Relaxed structures: YTaO4

In YTaO4, one O atom in 16 (4-fold site) was replaced by N, F or Cl. All runs used one cell of 24 atoms, in which the atoms and the lattice relaxed.

N substituting for O (4-fold site) in YTaO4 (P2/c), 1 in 16, spin-polarized, relaxed in PBE:
24
Lattice="4.807 5.0719 0.0023 0.591 -5.076 5.5317 0.5901 -5.08 -5.5352" pbc="T T T"
O 5.225 -0.102 -5.19
O 2.519 -5.075 -3.245
O 3.279 -2.558 -2.266
O 4.605 -0.036 -2.293
Y 1.547 -3.852 -1.483
Ta 3.927 -1.278 -1.049
O 4.855 2.61 -0.389
O 3.126 -5.216 -0.346
O 5.342 -2.462 -0.324
O 2.5 -0.06 -0.341
N 3.276 -7.39 0.317
O 5.187 -0.069 0.341
O 2.689 -2.456 0.353
Ta 1.765 -6.352 1.125
Ta 1.265 -1.248 1.057
Y 4.232 -3.871 1.469
Y 3.675 1.289 1.508
O 1.171 -7.67 2.308
O 2.47 -5.065 2.308
O 0.593 -2.513 2.285
O 3.331 -2.561 3.188
O 4.61 0.017 3.239
Y 1.541 -3.759 4.044
Ta 4.006 -1.334 4.436

F substituting for O (4-fold site) in YTaO4 (P2/c), 1 in 16, spin-polarized, relaxed in PBE:
24
Lattice="4.755 5.1388 0.0298 0.6259 -5.1514 5.5468 0.5475 -5.143 -5.5306" pbc="T T T"
O 5.098 -0.059 -5.198
F 2.55 -2.669 -5.07
O 2.477 -5.153 -3.256
O 3.266 -2.605 -2.26
O 4.549 -0.037 -2.286
Y 1.496 -3.895 -1.476
Ta 3.915 -1.321 -1.048
O 3.01 -5.464 -0.365
O 2.452 -0.126 -0.375
O 5.37 -2.447 -0.311
O 4.703 2.683 -0.281
O 5.143 0.008 0.339
O 2.684 -2.489 0.387
Ta 1.244 -1.271 1.049
Ta 1.72 -6.358 1.174
Y 3.682 1.271 1.508
Y 4.249 -3.823 1.576
O 2.457 -5.01 2.314
O 0.616 -2.556 2.288
O 1.226 -7.757 2.395
O 4.648 -0.015 3.179
O 3.296 -2.576 3.357
Y 1.566 -3.844 4.038
Ta 4.007 -1.217 4.439

Cl substituting for O (4-fold site) in YTaO4 (P2/c), 1 in 16, spin-polarized, relaxed in PBE:
24
Lattice="4.8862 5.2081 -0.1112 0.5589 -5.2979 6.1799 0.4272 -4.9256 -5.841" pbc="T T T"
O 4.898 0.024 -5.321
Cl 2.857 -2.436 -5.22
O 2.305 -4.995 -3.47
O 4.434 0.111 -2.362
O 3.173 -2.616 -2.128
Y 1.42 -4 -1.546
Ta 3.834 -1.172 -1.093
O 0.309 -2.3 -0.605
O 5.556 -2.103 -0.568
O 2.181 -0.222 -0.593
O 2.847 -5.271 -0.228
O 4.886 0.147 0.311
O 2.949 -2.255 0.675
Ta 1.242 -1.357 1.099
Ta 1.396 -6.178 1.279
Y 4.107 -3.819 1.898
Y 3.886 0.974 2.152
O 0.603 -2.65 2.298
O 0.851 -7.585 2.375
O 2.318 -4.979 2.506
O 3.38 -2.562 3.85
O 4.752 0.05 3.931
Y 1.697 -3.89 4.437
Ta 4.135 -1.295 5.061
